Crystal record: PbGeO3 (C2/m)

The starting structure is that of Ga2O3 (C2/m), with Ga replaced by equal parts of Pb and Ge in one ordered arrangement.

How was it computed?
Structure relaxed by PBEsol in the program VASP. Also run on that structure: the hybrid HSE06@PBE (GPAW) and r2SCAN+rVV10 (VASP).

Computing times, on virtual CPUs of a shared Intel Xeon server
Method | k-points | One run
PBEsol (VASP) | 9×9×4 | not given
r2SCAN+rVV10 (VASP) | 9×9×4 | not given
HSE06@PBE (GPAW) | 5×5×2 | 11 min on 4 CPUs
One run is the wall time to compute the 10-atom cell from scratch, at fixed geometry with those k-points, plus any analysis of its bands, orbitals and charges, which differs between methods.

Spin-orbit coupling is left out of the properties listed below, though the crystal holds Pb.

Where are the atoms?
The crystal is monoclinic (C2/m). Its primitive cell in fractional coordinates:
a, b, c = 3.041, 6.925, 7.412 Å; α, β, γ = 114.6°, 90°, 102.68°
O 0.513 0.0261 0.2884
O 0.487 0.9739 0.7116
O 0.185 0.3699 0.5363
O 0.815 0.6301 0.4637
O 0.8505 0.7011 0.8255
O 0.1495 0.2989 0.1745
Ge 0.6582 0.3163 0.3385
Ge 0.3418 0.6837 0.6615
Pb 0.1167 0.2334 0.824
Pb 0.8833 0.7666 0.176

Ge has 6 O at 1.83 to 2.03 Å; Pb has 4 O at 2.20 to 2.66 Å.

What does the calculation predict?
Property | Method and value
Band gap (eV) | PBEsol gives 1.16, HSE06@PBE gives 1.98, r2SCAN+rVV10 gives 1.45
Formation energy (eV/atom) | PBEsol gives −1.432
Volume per atom (Å³) | PBEsol gives 13.77
Mean static permittivity | PBEsol gives 17.4
Bulk modulus (GPa) | PBEsol gives 78
Harmonic-mean electron mass (m_e) | PBEsol gives 0.610

In PBEsol the gap is indirect; the valence edge is mainly O p and Pb s; the conduction edge is mainly Pb p and O p. The machine-learned potential SevenNet-l3i5+D3(BJ) has no result, as it relaxes the parent to another structure.

What is known of its stability?
At 0 K, PBEsol finds no imaginary vibration at the zone centre.